Relaxed structures: H2P2ZrO6

In H2P2ZrO6, a fraction x of the P atoms was replaced by As. Every composition used one cell of 11 atoms with 2 of these sites, and the atoms and the lattice relaxed.

H2P2ZrO6 (P-3m1), relaxed in LDA (GPAW):
{"group": "P-3m1", "cell": {"a": 5.43, "c": 5.199}, "sites": [["H", "2d", "1/3", "2/3", 0.4161], ["O", "6i", 0.178, 0.3561, 0.7754], ["P", "2d", "1/3", "2/3", 0.6874], ["Zr", "1a", 0, 0, 0]]}

H2AsPZrO6 (P3m1), unstable to distortion according to a learned potential, relaxed in rVV10 (our DFT code) (doubtful: two programs disagree under rVV10):
{"group": "P3m1", "cell": {"a": 5.633, "c": 5.309}, "sites": [["As", "1b", "1/3", "2/3", 0.6755], ["H", "1b", "1/3", "2/3", 0.391], ["H", "1c", "2/3", "1/3", 0.5782], ["O", "3d", 0.169, 0.338, 0.7789], ["O", "3d", 0.3627, 0.1813, 0.2316], ["P", "1c", "2/3", "1/3", 0.3131], ["Zr", "1a", 0, 0, 0.0106]]}

H2AsPZrO6 (P3m1), unstable to distortion according to a learned potential, relaxed in r2SCAN+D3(BJ) (our DFT code) (doubtful: two programs disagree under rVV10):
{"group": "P3m1", "cell": {"a": 5.569, "c": 5.272}, "sites": [["As", "1b", "1/3", "2/3", 0.6772], ["H", "1b", "1/3", "2/3", 0.3946], ["H", "1c", "2/3", "1/3", 0.5763], ["O", "3d", 0.1703, 0.3405, 0.7804], ["O", "3d", 0.3633, 0.1817, 0.2301], ["P", "1c", "2/3", "1/3", 0.3113], ["Zr", "1a", 0, 0, 0.0093]]}

H2AsPZrO6 (P3m1), unstable to distortion according to a learned potential, relaxed in LDA (GPAW):
{"group": "P3m1", "cell": {"a": 5.538, "c": 5.136}, "sites": [["As", "1b", "1/3", "2/3", 0.6675], ["H", "1b", "1/3", "2/3", 0.3733], ["H", "1c", "2/3", "1/3", 0.5944], ["O", "3d", 0.1686, 0.3372, 0.7784], ["O", "3d", 0.3603, 0.1801, 0.2337], ["P", "1c", "2/3", "1/3", 0.3191], ["Zr", "1a", 0, 0, 0.0094]]}

H2As2ZrO6 (P-3m1), unstable to distortion according to a learned potential, relaxed in rVV10 (our DFT code):
{"group": "P-3m1", "cell": {"a": 5.746, "c": 5.319}, "sites": [["As", "2d", "1/3", "2/3", 0.6742], ["H", "2d", "1/3", "2/3", 0.3894], ["O", "6i", 0.1706, 0.3412, 0.7717], ["Zr", "1a", 0, 0, 0]]}

H2As2ZrO6 (P-3m1), unstable to distortion according to a learned potential, relaxed in r2SCAN+D3(BJ) (our DFT code):
{"group": "P-3m1", "cell": {"a": 5.673, "c": 5.282}, "sites": [["As", "2d", "1/3", "2/3", 0.676], ["H", "2d", "1/3", "2/3", 0.3932], ["O", "6i", 0.1718, 0.3436, 0.7737], ["Zr", "1a", 0, 0, 0]]}

H2As2ZrO6 (P-3m1), unstable to distortion according to a learned potential, relaxed in LDA (GPAW):
{"group": "P-3m1", "cell": {"a": 5.643, "c": 5.132}, "sites": [["As", "2d", "1/3", "2/3", 0.6653], ["H", "2d", "1/3", "2/3", 0.37], ["O", "6i", 0.17, 0.34, 0.7702], ["Zr", "1a", 0, 0, 0]]}
